Relaxed structures: HfTi

The crystal structure of HfTi was changed from C2 to CsCl type or CuPt type. The composition was held, and the atoms and the lattice relaxed within each structure's symmetry.

HfTi (Pm-3m), unstable to distortion according to a learned potential, relaxed in PBEsol (Quantum ESPRESSO):
{"group": "Pm-3m", "cell": {"a": 3.355}, "sites": [["Hf", "1a", 0, 0, 0], ["Ti", "1b", 0.5, 0.5, 0.5]]}

HfTi (R-3m), relaxed in PBEsol (Quantum ESPRESSO):
{"group": "R-3m", "cell": {"a": 3.024, "c": 14.583}, "sites": [["Hf", "3a", 0, 0, 0], ["Ti", "3b", 0, 0, 0.5]]}
